Relaxed structures: In3GaPSb3

In In3GaPSb3, every P atom was replaced by N or As. Each began in the structure of In3GaPSb3, and the atoms and the lattice relaxed within its symmetry.

In3GaPSb3 (R3m), relaxed in MS0 (VASP):
{"group": "R3m", "cell": {"a": 4.443, "c": 43.622}, "sites": [["Ga", "3a", 0, 0, 0.2484], ["In", "3a", 0, 0, 0.4974], ["In", "3a", 0, 0, 0.755], ["In", "3a", 0, 0, 0.9997], ["P", "3a", 0, 0, 0.8137], ["Sb", "3a", 0, 0, 0.0641], ["Sb", "3a", 0, 0, 0.3091], ["Sb", "3a", 0, 0, 0.5626]]}

In3GaPSb3 (R3m), relaxed in r2SCAN+D4 (our DFT code):
{"group": "R3m", "cell": {"a": 4.429, "c": 43.548}, "sites": [["Ga", "3a", 0, 0, 0.7518], ["In", "3a", 0, 0, 0.0002], ["In", "3a", 0, 0, 0.2448], ["In", "3a", 0, 0, 0.5028], ["P", "3a", 0, 0, 0.1861], ["Sb", "3a", 0, 0, 0.4376], ["Sb", "3a", 0, 0, 0.6911], ["Sb", "3a", 0, 0, 0.9358]]}

In3GaPSb3 (R3m), relaxed in LDA (CP2K):
{"group": "R3m", "cell": {"a": 4.389, "c": 43.115}, "sites": [["Ga", "3a", 0, 0, 0.7519], ["In", "3a", 0, 0, 0.0001], ["In", "3a", 0, 0, 0.2448], ["In", "3a", 0, 0, 0.5028], ["P", "3a", 0, 0, 0.186], ["Sb", "3a", 0, 0, 0.4376], ["Sb", "3a", 0, 0, 0.691], ["Sb", "3a", 0, 0, 0.9357]]}

In3GaNSb3 (R3m), unstable to distortion according to a learned potential, relaxed in PBEsol (our DFT code):
{"group": "R3m", "cell": {"a": 4.256, "c": 42.687}, "sites": [["Ga", "3a", 0, 0, 0.2458], ["In", "3a", 0, 0, 0.0026], ["In", "3a", 0, 0, 0.4908], ["In", "3a", 0, 0, 0.7639], ["N", "3a", 0, 0, 0.8138], ["Sb", "3a", 0, 0, 0.0676], ["Sb", "3a", 0, 0, 0.3076], ["Sb", "3a", 0, 0, 0.5579]]}

In3GaNSb3 (R3m), unstable to distortion according to a learned potential, relaxed in r2SCAN+D4 (our DFT code):
{"group": "R3m", "cell": {"a": 4.27, "c": 42.571}, "sites": [["Ga", "3a", 0, 0, 0.7542], ["In", "3a", 0, 0, 0.2365], ["In", "3a", 0, 0, 0.509], ["In", "3a", 0, 0, 0.9975], ["N", "3a", 0, 0, 0.1863], ["Sb", "3a", 0, 0, 0.4419], ["Sb", "3a", 0, 0, 0.6922], ["Sb", "3a", 0, 0, 0.9324]]}

In3GaNSb3 (R3m), unstable to distortion according to a learned potential, relaxed in HSE06 (our DFT code):
{"group": "R3m", "cell": {"a": 4.285, "c": 42.64}, "sites": [["Ga", "3a", 0, 0, 0.2459], ["In", "3a", 0, 0, 0.0024], ["In", "3a", 0, 0, 0.4911], ["In", "3a", 0, 0, 0.7633], ["N", "3a", 0, 0, 0.8133], ["Sb", "3a", 0, 0, 0.0677], ["Sb", "3a", 0, 0, 0.3081], ["Sb", "3a", 0, 0, 0.5582]]}

In3GaAsSb3 (R3m), relaxed in r2SCAN (our DFT code):
{"group": "R3m", "cell": {"a": 4.484, "c": 44.021}, "sites": [["As", "3a", 0, 0, 0.1863], ["Ga", "3a", 0, 0, 0.7511], ["In", "3a", 0, 0, 0.0007], ["In", "3a", 0, 0, 0.2464], ["In", "3a", 0, 0, 0.5013], ["Sb", "3a", 0, 0, 0.4366], ["Sb", "3a", 0, 0, 0.6908], ["Sb", "3a", 0, 0, 0.9366]]}

In3GaAsSb3 (R3m), relaxed in PBEsol (our DFT code):
{"group": "R3m", "cell": {"a": 4.463, "c": 43.8}, "sites": [["As", "3a", 0, 0, 0.1862], ["Ga", "3a", 0, 0, 0.7513], ["In", "3a", 0, 0, 0.0007], ["In", "3a", 0, 0, 0.2464], ["In", "3a", 0, 0, 0.5014], ["Sb", "3a", 0, 0, 0.4366], ["Sb", "3a", 0, 0, 0.6909], ["Sb", "3a", 0, 0, 0.9366]]}

In3GaAsSb3 (R3m), relaxed in MS0 (VASP):
{"group": "R3m", "cell": {"a": 4.478, "c": 44.052}, "sites": [["As", "3a", 0, 0, 0.8135], ["Ga", "3a", 0, 0, 0.2491], ["In", "3a", 0, 0, 0.4989], ["In", "3a", 0, 0, 0.7533], ["In", "3a", 0, 0, 0.9992], ["Sb", "3a", 0, 0, 0.0632], ["Sb", "3a", 0, 0, 0.3092], ["Sb", "3a", 0, 0, 0.5635]]}

In3GaAsSb3 (R3m), relaxed in r2SCAN+D4 (our DFT code):
{"group": "R3m", "cell": {"a": 4.466, "c": 43.859}, "sites": [["As", "3a", 0, 0, 0.1863], ["Ga", "3a", 0, 0, 0.7512], ["In", "3a", 0, 0, 0.0007], ["In", "3a", 0, 0, 0.2464], ["In", "3a", 0, 0, 0.5013], ["Sb", "3a", 0, 0, 0.4366], ["Sb", "3a", 0, 0, 0.6909], ["Sb", "3a", 0, 0, 0.9366]]}

In3GaAsSb3 (R3m), relaxed in HSE06 (our DFT code):
{"group": "R3m", "cell": {"a": 4.482, "c": 43.991}, "sites": [["As", "3a", 0, 0, 0.1864], ["Ga", "3a", 0, 0, 0.7511], ["In", "3a", 0, 0, 0.0007], ["In", "3a", 0, 0, 0.2465], ["In", "3a", 0, 0, 0.5013], ["Sb", "3a", 0, 0, 0.4367], ["Sb", "3a", 0, 0, 0.6907], ["Sb", "3a", 0, 0, 0.9366]]}

In3GaAsSb3 (R3m), relaxed in LDA (CP2K):
{"group": "R3m", "cell": {"a": 4.428, "c": 43.434}, "sites": [["As", "3a", 0, 0, 0.8138], ["Ga", "3a", 0, 0, 0.2487], ["In", "3a", 0, 0, 0.4987], ["In", "3a", 0, 0, 0.7535], ["In", "3a", 0, 0, 0.9993], ["Sb", "3a", 0, 0, 0.0634], ["Sb", "3a", 0, 0, 0.3091], ["Sb", "3a", 0, 0, 0.5634]]}

In3GaAsSb3 (R3m), held on the lattice of In3GaPSb3, relaxed in r2SCAN (our DFT code):
{"group": "R3m", "cell": {"a": 4.446, "c": 43.707}, "sites": [["As", "3a", 0, 0, 0.8138], ["Ga", "3a", 0, 0, 0.2488], ["In", "3a", 0, 0, 0.4987], ["In", "3a", 0, 0, 0.7537], ["In", "3a", 0, 0, 0.9993], ["Sb", "3a", 0, 0, 0.0633], ["Sb", "3a", 0, 0, 0.3091], ["Sb", "3a", 0, 0, 0.5634]]}

In3GaAsSb3 (R3m), held on the lattice of In3GaPSb3, relaxed in PBEsol (our DFT code):
{"group": "R3m", "cell": {"a": 4.423, "c": 43.488}, "sites": [["As", "3a", 0, 0, 0.8139], ["Ga", "3a", 0, 0, 0.2486], ["In", "3a", 0, 0, 0.4987], ["In", "3a", 0, 0, 0.7538], ["In", "3a", 0, 0, 0.9994], ["Sb", "3a", 0, 0, 0.0633], ["Sb", "3a", 0, 0, 0.309], ["Sb", "3a", 0, 0, 0.5634]]}

In3GaAsSb3 (R3m), held on the lattice of In3GaPSb3, relaxed in r2SCAN+D4 (our DFT code):
{"group": "R3m", "cell": {"a": 4.429, "c": 43.547}, "sites": [["As", "3a", 0, 0, 0.1862], ["Ga", "3a", 0, 0, 0.7513], ["In", "3a", 0, 0, 0.0007], ["In", "3a", 0, 0, 0.2463], ["In", "3a", 0, 0, 0.5013], ["Sb", "3a", 0, 0, 0.4366], ["Sb", "3a", 0, 0, 0.691], ["Sb", "3a", 0, 0, 0.9367]]}

In3GaAsSb3 (R3m), held on the lattice of In3GaPSb3, relaxed in HSE06 (our DFT code):
{"group": "R3m", "cell": {"a": 4.443, "c": 43.665}, "sites": [["As", "3a", 0, 0, 0.8137], ["Ga", "3a", 0, 0, 0.2488], ["In", "3a", 0, 0, 0.4987], ["In", "3a", 0, 0, 0.7536], ["In", "3a", 0, 0, 0.9994], ["Sb", "3a", 0, 0, 0.0633], ["Sb", "3a", 0, 0, 0.3092], ["Sb", "3a", 0, 0, 0.5633]]}
